Relaxed structures: Si3N4

Biaxial strain was applied to Si3N4 in the (0001) plane. Positive strain is tensile. The atoms and the rest of the lattice relaxed, so that the only stress is the imposed one.

Si3N4 (P63/m), -1.5% biaxial strain in the (0001) plane, relaxed in PBE (VASP):
{"group": "P6_3/m", "cell": {"a": 7.546, "c": 2.945}, "sites": [["N", "2d", "1/3", "2/3", 0.75], ["N", "6h", 0.0307, 0.3296, 0.25], ["Si", "6h", 0.1728, 0.4053, 0.75]]}

Si3N4 (P63/m), -0.75% biaxial strain in the (0001) plane, relaxed in PBE (VASP):
{"group": "P6_3/m", "cell": {"a": 7.603, "c": 2.935}, "sites": [["N", "2d", "1/3", "2/3", 0.75], ["N", "6h", 0.0308, 0.3298, 0.25], ["Si", "6h", 0.174, 0.4057, 0.75]]}

Si3N4 (P63/m), +0.75% biaxial strain in the (0001) plane, relaxed in PBE (VASP):
{"group": "P6_3/m", "cell": {"a": 7.718, "c": 2.917}, "sites": [["N", "2d", "1/3", "2/3", 0.75], ["N", "6h", 0.0309, 0.3302, 0.25], ["Si", "6h", 0.176, 0.4064, 0.75]]}
